Relaxed structures from a DFT study of N on O's site in HfO2 (P42/nmc)

They can include metastable forms and reference structures, such as a clean host or a free molecule. Learned potentials proposed many of the starting structures, and made any amorphous part.

A periodic cell (Hf20NO39, charge -1), relaxed in r2SCAN:
60
Lattice="3.5764 7.1528 -5.2019 3.5764 7.1528 5.2019 7.1528 -3.5764 -5.2019" pbc="T T T"
O 9.85 2.679 -8.098
O 8.055 4.451 -7.493
Hf 6.261 4.45 -6.509
Hf 9.839 4.445 -6.501
O 6.26 2.682 -5.476
O 9.867 2.659 -5.496
O 6.352 6.224 -5.492
O 9.848 6.234 -5.5
O 13.307 9.834 -5.5
O 8.058 0.864 -4.917
O 8.092 4.43 -4.89
O 4.454 4.5 -4.914
O 8.108 8.022 -4.875
O 11.579 8.044 -4.895
Hf 8.039 -0.964 -3.929
Hf 8.056 2.639 -3.869
Hf 4.461 2.725 -3.866
Hf 8.048 6.217 -3.893
Hf 4.479 6.33 -3.933
Hf 11.608 6.252 -3.931
Hf 8.044 9.824 -3.91
Hf 11.627 9.843 -3.908
O 6.257 -0.885 -2.892
O 2.654 2.709 -2.896
O 6.259 2.682 -2.891
O 9.86 2.657 -2.896
O 6.257 6.251 -2.889
O 9.843 6.27 -2.883
O 6.246 9.84 -2.897
O 9.834 9.836 -2.883
O 4.456 0.906 -2.294
O 8.036 0.953 -2.287
O 4.484 4.409 -2.284
O 8.063 4.462 -2.294
O 4.471 8.049 -2.339
O 8.041 8.065 -2.293
O 11.623 8.067 -2.302
O 8.049 11.61 -2.3
Hf 2.603 0.875 -1.274
Hf 6.235 0.89 -1.286
Hf 2.693 4.453 -1.311
Hf 6.285 4.474 -1.285
Hf 9.915 4.491 -1.274
Hf 6.257 8.071 -1.299
Hf 9.835 8.069 -1.307
Hf 6.25 11.641 -1.31
O 2.791 2.684 -0.299
O 6.258 2.681 -0.288
O 6.251 6.282 -0.295
O 9.739 6.294 -0.293
O 6.223 9.857 -0.295
N 0.893 0.896 0.174
O 4.468 8.045 0.239
O 4.513 4.474 0.308
O 7.982 4.493 0.329
O 7.998 8.09 0.31
Hf 4.486 6.262 1.276
Hf 8.045 6.3 1.305
O 6.253 6.249 2.321
O 4.471 8.046 2.784

A periodic cell (Hf20NO39, charge +1), relaxed in r2SCAN:
60
Lattice="3.5764 7.1528 -5.2019 3.5764 7.1528 5.2019 7.1528 -3.5764 -5.2019" pbc="T T T"
O 9.782 2.705 -8.065
O 8.021 4.578 -7.558
Hf 6.261 4.45 -6.515
Hf 9.82 4.475 -6.506
O 9.893 2.644 -5.498
O 6.261 2.682 -5.515
O 6.381 6.184 -5.471
O 9.888 6.279 -5.519
O 13.336 9.818 -5.463
O 8.071 0.896 -4.966
O 8.15 4.432 -4.96
O 4.444 4.468 -4.965
O 11.579 8.091 -4.98
O 8.067 8.016 -4.941
Hf 11.593 6.338 -3.998
Hf 8.106 -0.872 -3.903
Hf 4.413 2.666 -3.889
Hf 8.103 2.698 -3.889
Hf 4.408 6.237 -3.905
Hf 8.017 6.19 -3.892
Hf 8.056 9.809 -3.943
Hf 11.612 9.86 -3.943
O 6.258 2.683 -2.95
O 6.317 -0.847 -2.896
O 2.582 2.458 -2.88
O 9.934 2.905 -2.879
O 9.891 6.026 -2.892
O 6.197 6.211 -2.895
O 6.31 9.814 -2.863
O 9.834 9.834 -2.904
O 4.593 0.904 -2.385
O 8.161 1.001 -2.371
O 4.356 4.363 -2.371
O 7.925 4.463 -2.385
O 8.072 7.938 -2.355
O 11.593 7.992 -2.388
O 8.079 11.677 -2.387
O 4.47 8.048 -2.319
Hf 6.381 0.907 -1.361
Hf 6.136 4.458 -1.361
Hf 2.6 4.449 -1.297
Hf 6.273 8.045 -1.303
Hf 9.833 8.068 -1.313
Hf 6.341 11.646 -1.298
Hf 2.935 0.863 -1.239
Hf 9.582 4.503 -1.238
O 2.763 2.701 -0.262
O 6.261 2.682 -0.33
O 6.21 6.238 -0.316
O 9.717 6.333 -0.268
O 6.204 9.874 -0.297
O 4.514 4.426 0.222
O 7.943 8.086 0.242
N 0.896 0.894 0.27
O 8.027 4.502 0.261
O 4.471 8.047 0.386
Hf 4.5 6.179 1.204
Hf 8.074 6.327 1.309
O 6.201 6.493 2.312
O 4.47 8.05 4

A periodic cell (Hf20NO39, charge +3), relaxed in r2SCAN:
60
Lattice="3.5764 7.1528 -5.2019 3.5764 7.1528 5.2019 7.1528 -3.5764 -5.2019" pbc="T T T"
O 9.605 2.675 -7.877
O 7.984 4.543 -7.589
Hf 6.2 4.323 -6.551
Hf 9.801 4.487 -6.5
O 6.146 6.303 -5.902
O 6.217 2.622 -5.453
O 9.827 2.728 -5.369
O 9.854 6.292 -5.377
O 6.52 -1.084 -5.346
O 13.521 9.959 -5.331
O 8.044 8.066 -5.06
O 7.972 4.537 -5.027
O 8.016 0.987 -4.851
O 4.488 4.431 -4.911
N 5.578 7.081 -4.858
O 11.794 8.068 -4.837
Hf 4.509 2.542 -3.988
Hf 7.99 2.822 -3.926
Hf 8.257 6.306 -3.946
Hf 11.699 6.263 -3.85
Hf 8.011 9.777 -3.903
Hf 11.517 9.873 -3.895
Hf 8.061 -0.71 -3.752
Hf 4.163 6.046 -3.695
O 6.201 6.622 -3.636
O 6.249 -0.882 -2.76
O 2.754 2.687 -2.842
O 6.261 2.717 -2.818
O 9.712 2.786 -2.783
O 9.887 6.206 -2.784
O 6.291 9.792 -2.807
O 9.775 9.866 -2.822
O 4.389 7.992 -2.481
O 4.537 0.92 -2.444
O 7.9 4.67 -2.444
O 8.072 7.942 -2.393
O 8.081 0.792 -2.254
O 4.427 4.584 -2.276
O 7.998 11.735 -2.323
O 11.584 7.943 -2.245
Hf 2.761 1.059 -1.433
Hf 9.697 4.464 -1.408
Hf 6.22 8.106 -1.378
Hf 6.232 0.864 -1.317
Hf 6.199 4.35 -1.245
Hf 2.597 4.51 -1.188
Hf 9.828 7.896 -1.232
Hf 6.297 11.666 -1.176
O 6.148 6.254 -0.725
O 6.3 2.599 -0.193
O 2.504 2.685 -0.186
O 6.349 9.801 -0.232
O 7.976 4.472 0.169
O 8.128 7.909 0.189
O 4.457 4.42 0.298
O 4.471 8.083 0.253
Hf 8.087 6.192 1.322
Hf 4.38 6.273 1.31
O 6.249 6.388 2
O 4.456 8.053 2.994

A periodic cell (Hf20NO39, atomic moments summing to 0.7 μB), relaxed in r2SCAN:
60
Lattice="3.5764 7.1528 -5.2019 3.5764 7.1528 5.2019 7.1528 -3.5764 -5.2019" pbc="T T T"
O 9.86 2.661 -8.091
O 8.076 4.465 -7.519
Hf 6.297 4.484 -6.506
Hf 9.866 4.462 -6.508
O 6.208 2.691 -5.495
O 9.794 2.681 -5.495
O 9.798 6.24 -5.499
O 6.197 6.297 -5.491
O 13.262 9.825 -5.507
O 8.001 0.903 -4.915
O 4.424 4.478 -4.919
O 7.983 4.48 -4.922
O 8.033 8.037 -4.929
O 11.541 8.03 -4.896
Hf 8.114 -0.846 -3.871
Hf 4.507 2.694 -3.902
Hf 8.078 2.7 -3.893
Hf 4.524 6.227 -3.868
Hf 11.657 6.248 -3.9
Hf 8.08 6.252 -3.895
Hf 8.087 9.814 -3.904
Hf 11.655 9.834 -3.914
O 6.296 -0.898 -2.901
O 2.714 2.67 -2.885
O 6.285 2.686 -2.894
O 9.867 2.708 -2.896
O 6.289 6.246 -2.878
O 9.861 6.233 -2.897
O 9.851 9.837 -2.88
O 6.302 9.852 -2.87
O 4.535 0.895 -2.34
O 8.08 0.923 -2.305
O 4.489 4.437 -2.294
O 8.053 4.465 -2.33
O 4.499 8.043 -2.296
O 8.064 8.042 -2.329
O 11.642 8.034 -2.306
O 8.08 11.661 -2.308
Hf 2.783 0.888 -1.367
Hf 6.309 0.887 -1.284
Hf 2.702 4.463 -1.29
Hf 6.303 4.462 -1.297
Hf 9.882 4.476 -1.319
Hf 6.287 8.052 -1.278
Hf 9.855 8.063 -1.308
Hf 6.297 11.636 -1.3
O 2.607 2.634 -0.283
O 6.214 2.677 -0.288
O 6.193 6.253 -0.294
O 9.676 6.286 -0.323
O 6.201 9.855 -0.286
N 0.725 0.902 0.304
O 4.396 4.449 0.303
O 7.952 4.471 0.301
O 4.443 8.041 0.301
O 7.96 8.07 0.286
Hf 4.513 6.242 1.301
Hf 8.101 6.263 1.271
O 6.303 6.272 2.31
O 4.52 8.047 2.9

A periodic cell (Hf20NO39, charge +2, atomic moments summing to 0.7 μB), relaxed in r2SCAN:
60
Lattice="3.5764 7.1528 -5.2019 3.5764 7.1528 5.2019 7.1528 -3.5764 -5.2019" pbc="T T T"
O 9.767 2.682 -8.045
O 8.026 4.58 -7.595
Hf 6.273 4.463 -6.521
Hf 9.832 4.482 -6.509
O 9.876 2.647 -5.493
O 6.256 2.681 -5.519
O 6.352 6.232 -5.479
O 9.906 6.293 -5.525
O 13.396 9.871 -5.437
O 8.059 0.914 -4.979
O 4.456 4.453 -4.978
O 8.118 4.457 -5.002
O 8.08 8.025 -4.998
O 11.628 8.112 -5.003
Hf 11.603 6.345 -4.014
Hf 8.125 -0.79 -3.857
Hf 4.429 2.637 -3.921
Hf 8.091 2.728 -3.917
Hf 4.393 6.154 -3.854
Hf 8.009 6.216 -3.919
Hf 8.064 9.795 -3.944
Hf 11.607 9.871 -3.944
O 6.26 2.682 -2.95
O 6.324 -0.858 -2.906
O 2.592 2.434 -2.88
O 9.926 2.925 -2.877
O 9.888 6.009 -2.91
O 6.194 6.222 -2.907
O 9.836 9.835 -2.897
O 6.326 9.832 -2.845
O 4.628 0.894 -2.438
O 8.174 0.988 -2.392
O 4.346 4.375 -2.391
O 7.893 4.47 -2.437
O 8.07 7.936 -2.394
O 11.586 7.966 -2.397
O 8.086 11.702 -2.398
O 4.47 8.045 -2.314
Hf 6.396 0.917 -1.365
Hf 6.124 4.445 -1.366
Hf 2.986 0.865 -1.318
Hf 2.586 4.438 -1.289
Hf 9.532 4.501 -1.316
Hf 6.265 8.035 -1.309
Hf 9.822 8.053 -1.319
Hf 6.359 11.657 -1.288
O 6.261 2.681 -0.323
O 6.184 6.223 -0.325
O 9.748 6.284 -0.275
O 6.224 9.868 -0.293
O 2.697 2.647 -0.236
O 4.466 4.403 0.2
O 8.012 4.492 0.205
O 7.975 8.057 0.199
N 0.895 0.892 0.292
O 4.469 8.048 0.382
Hf 4.492 6.171 1.185
Hf 8.086 6.301 1.284
O 6.207 6.508 2.292
O 4.471 8.047 4.107

A periodic cell (Hf20NO39, charge +5), relaxed in r2SCAN:
60
Lattice="3.5764 7.1528 -5.2019 3.5764 7.1528 5.2019 7.1528 -3.5764 -5.2019" pbc="T T T"
O 9.833 2.679 -7.98
O 8.089 4.575 -7.596
Hf 6.334 4.343 -6.484
Hf 9.854 4.621 -6.341
O 6.431 6.249 -5.609
O 9.85 2.72 -5.454
O 6.272 2.529 -5.407
O 13.455 9.909 -5.355
O 9.762 6.42 -5.275
O 6.386 -1.047 -5.192
O 7.955 8.248 -5.175
O 4.555 4.43 -5.075
O 8.238 0.786 -5.001
O 8.038 4.441 -4.985
O 11.684 8.112 -5.014
Hf 4.518 2.56 -4.036
Hf 8.074 2.648 -3.976
Hf 7.95 6.314 -4.005
Hf 4.376 6.069 -3.879
Hf 11.643 6.381 -3.92
Hf 11.638 9.888 -3.902
Hf 8.193 9.821 -3.798
Hf 8.034 -0.714 -3.523
O 6.132 6.642 -3.111
O 6.341 2.736 -2.812
O 9.792 2.915 -2.827
O 6.397 9.894 -2.776
O 9.903 9.95 -2.782
O 2.631 2.544 -2.685
O 6.259 -0.802 -2.61
O 4.716 0.964 -2.608
O 10.014 6.064 -2.626
O 4.43 4.457 -2.532
O 8.207 7.965 -2.5
O 8.13 11.779 -2.462
O 8.144 0.947 -2.356
O 7.79 4.789 -2.439
O 11.591 8.084 -2.432
O 4.442 8.273 -2.253
Hf 3.065 0.776 -1.615
Hf 9.44 4.469 -1.381
Hf 2.643 4.644 -1.413
Hf 6.345 8.002 -1.422
Hf 6.122 4.373 -1.327
Hf 6.406 11.635 -1.27
Hf 6.362 0.995 -1.242
Hf 9.901 7.813 -1.248
O 5.813 6.212 -0.509
O 6.316 9.829 -0.188
N 1.116 0.822 -0.093
O 6.298 2.72 -0.142
O 1.969 1.751 0.114
O 4.16 4.217 0.102
O 7.942 4.532 0.144
O 8.009 7.876 0.067
O 4.279 8.111 0.524
Hf 4.414 6.145 1.113
Hf 8.192 6.214 1.348
O 6.258 6.565 2.105
O 4.463 7.847 3.842

A periodic cell (Hf20NO39, charge +4, atomic moments summing to 0.8 μB), relaxed in r2SCAN:
60
Lattice="3.5764 7.1528 -5.2019 3.5764 7.1528 5.2019 7.1528 -3.5764 -5.2019" pbc="T T T"
O 9.844 2.669 -8.001
O 8.09 4.55 -7.593
Hf 6.336 4.339 -6.483
Hf 9.846 4.604 -6.365
O 6.529 6.207 -5.626
O 9.887 2.717 -5.475
O 6.26 2.536 -5.419
O 13.417 9.88 -5.371
O 9.771 6.388 -5.317
O 6.346 -0.968 -5.247
O 8.015 8.23 -5.155
O 4.56 4.443 -5.069
O 8.25 0.817 -4.998
O 8.074 4.409 -4.966
O 11.643 8.103 -5.003
Hf 4.497 2.569 -4.002
Hf 8.085 2.633 -3.964
Hf 7.986 6.288 -3.998
Hf 4.386 6.088 -3.902
Hf 11.641 6.378 -3.915
Hf 11.638 9.889 -3.917
Hf 8.175 9.81 -3.811
Hf 8.04 -0.728 -3.578
O 6.149 6.609 -3.105
O 6.339 2.731 -2.834
O 9.804 2.898 -2.839
O 6.395 9.903 -2.773
O 9.891 9.939 -2.806
O 6.25 -0.805 -2.66
O 2.625 2.566 -2.681
O 9.979 6.1 -2.684
O 4.672 0.975 -2.568
O 4.44 4.452 -2.522
O 8.18 7.977 -2.481
O 8.139 0.932 -2.36
O 7.826 4.774 -2.421
O 11.592 8.097 -2.423
O 8.134 11.774 -2.45
O 4.446 8.279 -2.242
Hf 3.01 0.768 -1.529
Hf 6.143 4.384 -1.35
Hf 9.494 4.495 -1.355
Hf 2.651 4.631 -1.417
Hf 6.334 8.011 -1.412
Hf 6.34 0.985 -1.251
Hf 9.884 7.855 -1.27
Hf 6.397 11.638 -1.286
O 5.835 6.206 -0.499
O 6.316 2.738 -0.175
O 6.305 9.85 -0.188
N 1.05 0.803 -0.012
O 1.972 1.777 0.14
O 4.157 4.211 0.111
O 7.968 7.911 0.093
O 7.976 4.544 0.165
O 4.304 8.106 0.537
Hf 4.419 6.146 1.127
Hf 8.165 6.246 1.347
O 6.252 6.564 2.119
O 4.445 7.81 3.846

A periodic cell (Hf20NO39, charge +5), relaxed in r2SCAN:
60
Lattice="3.5764 7.1528 -5.2019 3.5764 7.1528 5.2019 7.1528 -3.5764 -5.2019" pbc="T T T"
O 10.02 5.798 -8.138
O 9.939 2.787 -7.937
O 7.97 4.485 -7.556
Hf 9.714 4.532 -6.389
Hf 6.171 4.554 -6.444
O 10.231 6.338 -5.59
O 6.396 2.737 -5.374
O 9.814 2.711 -5.349
O 6.141 6.342 -5.319
O 8.087 1.015 -4.99
O 8.156 4.677 -4.989
O 8.036 8.121 -5.041
O 11.907 8.24 -4.994
O 4.632 4.29 -4.839
O 4.231 7.869 -4.478
Hf 8.064 -0.688 -3.958
Hf 8.037 2.82 -3.959
Hf 11.741 6.265 -3.982
Hf 7.788 6.477 -3.86
Hf 4.627 2.551 -3.816
Hf 8.035 9.809 -3.792
Hf 11.584 9.849 -3.702
Hf 4.552 5.855 -3.611
O 9.795 6.365 -3.098
O 2.861 2.601 -2.798
O 6.346 2.674 -2.674
O 9.727 2.921 -2.748
O 6.035 6.781 -2.707
O 6.171 9.734 -2.74
O 9.8 9.881 -2.708
O 7.741 4.796 -2.477
O 4.688 0.68 -2.387
O 8.035 0.832 -2.448
O 11.695 8.045 -2.387
O 8.12 8.069 -2.341
O 7.959 11.677 -2.284
O 4.551 4.442 -2.176
Hf 9.648 4.863 -1.78
Hf 2.855 0.892 -1.468
Hf 6.167 11.421 -1.354
Hf 9.927 8.161 -1.287
Hf 6.364 0.989 -1.198
Hf 2.671 4.448 -1.168
Hf 6.287 4.357 -1.053
Hf 6.487 7.97 -1.05
O 9.979 6.311 -0.351
O 2.47 2.588 -0.215
N 10.642 3.859 -0.198
O 6.293 9.805 -0.16
O 6.461 6.135 -0.113
O 6.847 13.346 -0.124
O 6.29 2.653 0.005
O 4.579 7.952 0.079
O 8.263 4.31 0.163
O 8.147 7.999 0.255
O 4.408 4.443 0.36
Hf 8.133 6.101 1.347
Hf 4.398 6.3 1.377
O 6.243 6.306 2.423
O 4.491 8.2 2.75

A periodic cell (Hf20NO39, charge +4, atomic moments summing to 0.8 μB), relaxed in r2SCAN:
60
Lattice="3.5764 7.1528 -5.2019 3.5764 7.1528 5.2019 7.1528 -3.5764 -5.2019" pbc="T T T"
O 9.526 2.678 -7.825
O 7.929 4.569 -7.611
Hf 6.199 4.262 -6.521
Hf 9.792 4.489 -6.499
O 6.182 6.313 -5.908
O 6.231 2.575 -5.427
O 9.875 2.745 -5.352
O 9.88 6.3 -5.377
O 6.46 -1.036 -5.336
O 13.544 10 -5.284
O 8.007 8.014 -5.109
O 7.998 4.512 -5.048
O 4.528 4.472 -4.904
O 11.763 8.131 -4.856
O 8.097 0.983 -4.838
N 5.668 6.913 -4.825
Hf 4.538 2.58 -4.006
Hf 8.312 6.273 -3.953
Hf 7.968 9.71 -3.951
Hf 8.019 2.808 -3.9
Hf 11.714 6.327 -3.881
Hf 11.46 9.914 -3.891
Hf 8.079 -0.708 -3.742
O 6.207 6.407 -3.701
Hf 4.065 6.058 -3.618
O 2.772 2.685 -2.869
O 6.28 2.766 -2.809
O 9.724 2.781 -2.753
O 9.914 6.198 -2.788
O 6.301 9.794 -2.778
O 9.726 9.812 -2.785
O 6.275 -0.922 -2.747
O 4.616 0.943 -2.506
O 4.416 7.917 -2.512
O 7.915 4.694 -2.436
O 8.014 7.863 -2.446
O 8.089 0.81 -2.265
O 4.389 4.592 -2.268
O 8.053 11.83 -2.303
O 11.581 7.901 -2.231
Hf 2.797 1.06 -1.593
Hf 9.706 4.485 -1.403
Hf 6.269 0.877 -1.309
Hf 9.787 7.895 -1.29
Hf 6.22 8.131 -1.276
Hf 6.191 4.357 -1.245
Hf 6.329 11.734 -1.199
Hf 2.572 4.493 -1.124
O 6.043 6.244 -0.666
O 2.476 2.583 -0.189
O 6.243 2.607 -0.174
O 6.341 9.883 -0.221
O 8.04 7.94 0.125
O 7.938 4.486 0.168
O 4.501 8.128 0.239
O 4.393 4.382 0.319
Hf 8.121 6.223 1.311
Hf 4.419 6.28 1.288
O 6.287 6.568 1.996
O 4.452 8.045 3.014

A periodic cell (Hf20NO39, charge +4, atomic moments summing to 0.8 μB), relaxed in r2SCAN:
60
Lattice="3.5764 7.1528 -5.2019 3.5764 7.1528 5.2019 7.1528 -3.5764 -5.2019" pbc="T T T"
O 9.781 2.852 -8.181
O 7.88 4.475 -7.676
Hf 6.099 4.511 -6.576
Hf 9.575 4.483 -6.589
O 9.902 2.753 -5.57
O 13.624 9.888 -5.615
O 6.253 2.672 -5.496
O 5.894 6.329 -5.51
O 9.793 6.253 -5.461
O 4.439 4.266 -5.104
O 7.949 4.583 -5.113
O 8.106 1.046 -5.024
O 11.713 8.05 -4.993
O 7.957 8.055 -5.043
Hf 4.259 5.948 -4.13
Hf 7.96 2.828 -4.038
Hf 8.201 6.339 -3.98
Hf 8.043 -0.608 -3.926
Hf 4.544 2.559 -3.917
Hf 7.958 9.783 -3.907
Hf 11.508 9.805 -3.909
Hf 11.751 6.253 -3.84
N 4.88 7.899 -3.254
O 5.915 7.03 -3.07
O 9.702 2.99 -3.008
O 6.249 -1.014 -2.905
O 9.882 6.277 -2.902
O 9.728 9.825 -2.867
O 2.806 2.728 -2.784
O 6.285 2.738 -2.844
O 6.26 9.898 -2.781
O 4.516 4.65 -2.473
O 7.789 4.836 -2.492
O 4.554 0.871 -2.43
O 8.023 0.89 -2.433
O 8.062 7.953 -2.365
O 11.655 8.093 -2.387
O 4.475 8.203 -2.005
Hf 9.673 4.525 -1.494
Hf 2.755 0.875 -1.421
Hf 6.276 0.855 -1.322
Hf 6.19 4.344 -1.256
Hf 2.692 4.446 -1.289
Hf 9.878 8.023 -1.345
Hf 6.213 11.526 -1.31
Hf 6.41 8.03 -1.073
O 6.244 6.162 -0.334
O 10.053 6.19 -0.268
O 2.443 2.592 -0.201
O 6.252 2.6 -0.238
O 6.283 9.818 -0.172
O 8.073 4.395 0.107
O 4.379 4.373 0.161
O 8.098 7.951 0.22
O 4.679 8.052 0.455
Hf 4.387 6.229 1.237
Hf 8.021 6.131 1.264
O 6.237 6.333 2.281
O 4.364 4.62 2.751
O 4.459 8.187 3.092

A periodic cell (Hf20NO39, charge +2, atomic moments summing to 0.7 μB), relaxed in r2SCAN:
60
Lattice="3.5764 7.1528 -5.2019 3.5764 7.1528 5.2019 7.1528 -3.5764 -5.2019" pbc="T T T"
O 9.813 2.574 -8.079
O 8.055 4.498 -7.578
Hf 6.219 4.505 -6.551
Hf 9.745 4.557 -6.423
O 6.247 2.688 -5.55
O 9.808 2.744 -5.509
O 6.025 6.328 -5.482
O 13.64 9.902 -5.493
O 9.847 6.346 -5.443
O 8.044 1.061 -5.049
O 4.451 4.301 -5.05
O 8.007 4.597 -5.01
O 7.961 8.088 -4.994
O 11.728 8.086 -4.99
Hf 4.49 2.545 -3.957
Hf 8.038 2.82 -3.966
Hf 8.079 -0.561 -3.887
Hf 4.449 5.933 -3.891
Hf 11.633 6.282 -3.906
Hf 8.019 6.361 -3.893
Hf 8.054 9.846 -3.908
Hf 11.639 9.836 -3.916
N 4.449 8.051 -3.667
O 2.712 2.635 -2.911
O 6.264 2.669 -2.935
O 9.807 2.78 -2.921
O 9.796 6.222 -2.881
O 6.241 6.27 -2.857
O 6.285 9.906 -2.859
O 9.843 9.875 -2.924
O 6.29 -0.854 -2.838
O 4.521 0.901 -2.403
O 8.08 0.954 -2.384
O 4.468 4.426 -2.385
O 7.979 4.474 -2.405
O 8.074 8.049 -2.374
O 11.598 7.983 -2.403
O 8.047 11.703 -2.402
O 4.46 8.047 -2.271
Hf 2.762 0.911 -1.398
Hf 6.285 0.925 -1.35
Hf 9.752 4.457 -1.408
Hf 2.637 4.502 -1.32
Hf 6.236 4.457 -1.327
Hf 6.362 7.981 -1.263
Hf 9.885 8.005 -1.314
Hf 6.305 11.598 -1.291
O 2.422 2.627 -0.294
O 6.246 2.686 -0.301
O 6.195 6.205 -0.265
O 10.044 6.186 -0.259
O 6.253 9.771 -0.294
O 4.337 4.435 0.214
O 8.095 4.452 0.2
O 8.07 7.929 0.187
O 4.43 8.061 0.292
Hf 4.455 6.247 1.276
Hf 8.095 6.175 1.324
O 6.288 6.289 2.297
O 4.473 8.061 2.998

A periodic cell (Hf20NO39, atomic moments summing to 0.8 μB), relaxed in r2SCAN:
60
Lattice="3.5764 7.1528 -5.2019 3.5764 7.1528 5.2019 7.1528 -3.5764 -5.2019" pbc="T T T"
O 9.829 2.651 -8.095
O 8.059 4.468 -7.534
Hf 6.276 4.465 -6.524
Hf 9.832 4.476 -6.507
O 6.254 2.688 -5.512
O 9.865 2.688 -5.504
O 6.294 6.231 -5.496
O 9.824 6.256 -5.504
O 13.34 9.81 -5.496
O 8.063 0.925 -4.952
O 4.451 4.454 -4.953
O 8.065 4.459 -4.931
O 8.035 8.042 -4.925
O 11.563 8.045 -4.923
Hf 8.052 -0.825 -3.913
Hf 4.459 2.685 -3.896
Hf 8.057 2.699 -3.896
Hf 4.466 6.204 -3.914
Hf 8.032 6.241 -3.912
Hf 11.608 6.289 -3.902
Hf 8.041 9.843 -3.931
Hf 11.629 9.842 -3.928
O 6.268 -0.865 -2.893
O 2.665 2.644 -2.9
O 6.257 2.688 -2.915
O 9.848 2.706 -2.9
O 6.244 6.226 -2.893
O 9.821 6.235 -2.894
O 9.832 9.834 -2.909
O 6.263 9.876 -2.894
O 4.501 0.906 -2.334
O 8.055 0.94 -2.328
O 4.454 4.425 -2.328
O 8.022 4.462 -2.329
O 8.026 8.049 -2.335
O 11.612 8.03 -2.337
O 4.47 8.05 -2.322
O 8.062 11.646 -2.339
Hf 2.75 0.898 -1.279
Hf 6.282 0.899 -1.304
Hf 2.668 4.492 -1.317
Hf 6.235 4.483 -1.314
Hf 9.773 4.484 -1.261
Hf 6.257 8.059 -1.296
Hf 9.816 8.073 -1.334
Hf 6.273 11.626 -1.328
O 2.735 2.714 -0.296
O 6.25 2.694 -0.308
O 6.258 6.27 -0.302
O 9.778 6.314 -0.294
O 6.212 9.855 -0.304
N 0.872 0.902 0.346
O 4.499 4.488 0.277
O 8.053 4.49 0.281
O 4.469 8.054 0.349
O 8.002 8.078 0.269
Hf 4.482 6.246 1.303
Hf 8.059 6.295 1.285
O 6.271 6.292 2.306
O 4.468 8.042 3.082

A periodic cell (Hf20NO39, charge +4, atomic moments summing to 0.8 μB), relaxed in r2SCAN:
60
Lattice="3.5764 7.1528 -5.2019 3.5764 7.1528 5.2019 7.1528 -3.5764 -5.2019" pbc="T T T"
O 9.826 2.759 -8.139
O 7.967 4.468 -7.623
Hf 6.145 4.487 -6.589
Hf 9.667 4.5 -6.485
O 13.622 9.876 -5.582
O 6.277 2.671 -5.494
O 9.811 2.702 -5.541
O 5.896 6.302 -5.531
O 9.768 6.312 -5.443
O 7.979 4.589 -5.07
O 8.056 1.006 -5.014
O 7.924 8.074 -5.016
O 11.731 8.051 -4.989
Hf 7.99 2.805 -4.052
Hf 4.281 5.903 -4.139
Hf 8.199 6.355 -3.961
Hf 8.077 -0.641 -3.917
Hf 4.569 2.538 -3.893
Hf 11.739 6.244 -3.861
Hf 8.012 9.812 -3.909
Hf 11.562 9.807 -3.886
N 4.941 7.84 -3.287
O 5.983 6.97 -3.092
O 9.697 2.94 -2.971
O 6.3 -1.03 -2.872
O 9.892 6.248 -2.88
O 9.773 9.858 -2.862
O 2.801 2.681 -2.811
O 6.316 2.698 -2.829
O 6.3 9.863 -2.787
O 4.544 4.578 -2.487
O 7.8 4.841 -2.46
O 4.572 0.85 -2.414
O 8.058 0.851 -2.422
O 8.118 7.959 -2.355
O 11.658 8.065 -2.39
O 7.966 11.756 -2.446
O 4.534 8.144 -2.043
Hf 9.683 4.502 -1.499
Hf 2.768 0.871 -1.409
Hf 6.312 0.883 -1.329
Hf 2.707 4.454 -1.321
Hf 9.924 7.99 -1.305
Hf 6.24 11.503 -1.309
Hf 6.207 4.357 -1.234
Hf 6.488 8.019 -1.126
O 6.185 6.198 -0.342
O 2.428 2.597 -0.235
O 6.253 2.606 -0.222
O 10.078 6.138 -0.248
O 6.244 9.759 -0.18
O 8.065 4.401 0.133
O 8.001 11.371 0.089
O 4.379 4.391 0.159
O 8.133 7.926 0.227
O 4.416 8.064 0.386
Hf 8.09 6.115 1.305
Hf 4.409 6.261 1.27
O 6.274 6.307 2.259
O 4.474 8.097 3.036
